Crystal record: HfTi5C3 (P31m)

This crystal was built from Nb2C (P-3m1) by replacing 83.3% of the Nb by Ti in an ordered pattern, then replacing Nb by Hf.

The geometry is from r2SCAN (our DFT code, 500 eV cutoff) under symmetry constraints. Values from the hybrid HSE06 (our DFT code) and PBEsol (our DFT code) follow a separate relaxation.

Computing times, on virtual CPUs of a shared AMD EPYC server
Method | k-points | One run
r2SCAN (our DFT code) | 7×7×7 | 62 s on 1 CPU
PBEsol (our DFT code) | 7×7×7 | 37 s on 1 CPU
TPSS (VASP) | 7×7×7 | not given
HSEsol (our DFT code) | 7×7×7 | 2.4 min on 6 CPUs
HSE06 (our DFT code) | 7×7×7 | 3 min on 6 CPUs
One run is the wall time to compute the 9-atom cell from scratch, at fixed geometry with those k-points, plus any analysis of its bands, orbitals and charges, which differs between methods.

The formation energy's elemental references include diamond-cubic C. HSE06 tends to make a metal's bands too wide and its moments too large, so a GGA is often nearer to measurement. The density of states is a broadened average over interpolated bands, and can be 20% or more from the value at the Fermi level itself.

Property | Method and value
Formation energy (eV/atom) | r2SCAN gives −0.736, HSE06 gives −0.729, PBEsol gives −0.657
Volume per atom (Å³) | r2SCAN gives 13.84, HSE06 gives 13.71, PBEsol gives 13.50
Bulk modulus (GPa) | PBEsol gives 138
Density of states at E_F (states/eV per atom) | r2SCAN gives 0.67, HSE06 gives 0.41, PBEsol gives 0.72
Shear modulus (GPa) | PBEsol gives 60
Highest phonon at Γ (cm⁻¹) | r2SCAN gives 665, HSE06 gives 687, PBEsol gives 672

It has no band gap in r2SCAN, and the states at the Fermi level are mainly Ti d. It has none in HSEsol or HSE06 either. The tight-binding model GFN1-xTB disagrees on the shear modulus, giving 88 GPa. The machine-learned potential PET-OMAD-S disagrees on the shear modulus, giving 81 GPa.

At 0 K, r2SCAN finds no imaginary vibration at the zone centre.

The crystal is trigonal (P31m). Its primitive cell in POSCAR format:
HfTi5C3
1.0
0 0 4.9984
0 5.3649 0
-4.6461 -2.6824 0
C Ti Hf
3 5 1
Direct
0.9952 0 0.9967
0.9952 0.3366 0.67
0.9952 0.6634 0.3333
0.2288 0.3333 0
0.2288 0.6667 0.6667
0.7673 0 0.6682
0.7673 0.3348 0.3333
0.7673 0.6652 0.9985
0.2551 0 0.3333